Crystal record: CdCuVO4 (Cm)

This crystal was built from Zn2VO4 (C2/m) by replacing Zn by Mg, then replacing 50% of the Mg by Cd in an ordered pattern, then replacing Mg by Cu.

Our DFT code relaxed the cell in r2SCAN, with our DFT code's soft PAW datasets, plane waves to 500 eV, Gaussian smearing of 0.1 eV. A copy was also relaxed with PBEsol (our DFT code).

Computing times, on virtual CPUs of a shared AMD EPYC server
Method | k-points | One run
r2SCAN (our DFT code) | 12×8×12 | 4.3 min on 2 CPUs
PBEsol (our DFT code) | 12×8×12 | 3.3 min on 1 CPU
r2SCAN+D3(BJ) (our DFT code) | 12×8×12 | 2.7 min on 2 CPUs
mTASK (VASP) | 12×8×12 | not given
One run is the wall time to compute the 7-atom cell from scratch, at fixed geometry with those k-points, plus any analysis of its bands, orbitals and charges, which differs between methods.

An atom moved by 1.2 Å as the cell relaxed, so its bonds may not be those that it was built with. Under r2SCAN, the cell relaxed in another spin state than its last run found. The relaxed state has a net moment of 0.0 μB per cell, against 1.2, and lies 0.046 eV per cell lower. The last r2SCAN run on this cell left a force of 0.21 eV/Å, so it isn't at rest in the electronic state that this run found. r2SCAN tends to overstate a metal's moments. r2SCAN often misses the gap of magnetic compounds like this one. The spins were started parallel, and another order may lie lower.

Formation energy (eV/atom): r2SCAN gives −1.610
Spin moment per atom (μB): r2SCAN gives 0.17, PBEsol gives 0.01
Volume per atom (Å³): r2SCAN gives 11.46

It has no band gap in r2SCAN, and the states at the Fermi level are mainly V d and Cu d. The hybrid HSE06 in our DFT code has no result, as its electronic state failed the program's own checks. PBEsol+DMFT in the program w2dynamics has no result, as it moved more charge than its fixed density allows.

At 0 K, r2SCAN finds no imaginary vibration at the zone centre, though PBEsol finds it unstable, with imaginary vibration at the zone centre (down to 174i cm⁻¹).

The crystal is monoclinic (Cm). Its primitive cell in JSON:
{"lattice_angstrom": [[0.0, 2.9485, 0.0], [-2.0742, 0.0, 4.8974], [5.714, -1.4742, -0.3697]], "species": ["O", "O", "O", "O", "V", "Cd", "Cu"], "fractional": [[0.1267, 0.4023, 0.2534], [0.9143, 0.6341, 0.8286], [0.4105, 0.0606, 0.8209], [0.6237, 0.9813, 0.2473], [0.9979, 0.9943, 0.9958], [0.2954, 0.2968, 0.5908], [0.6316, 0.6306, 0.2632]]}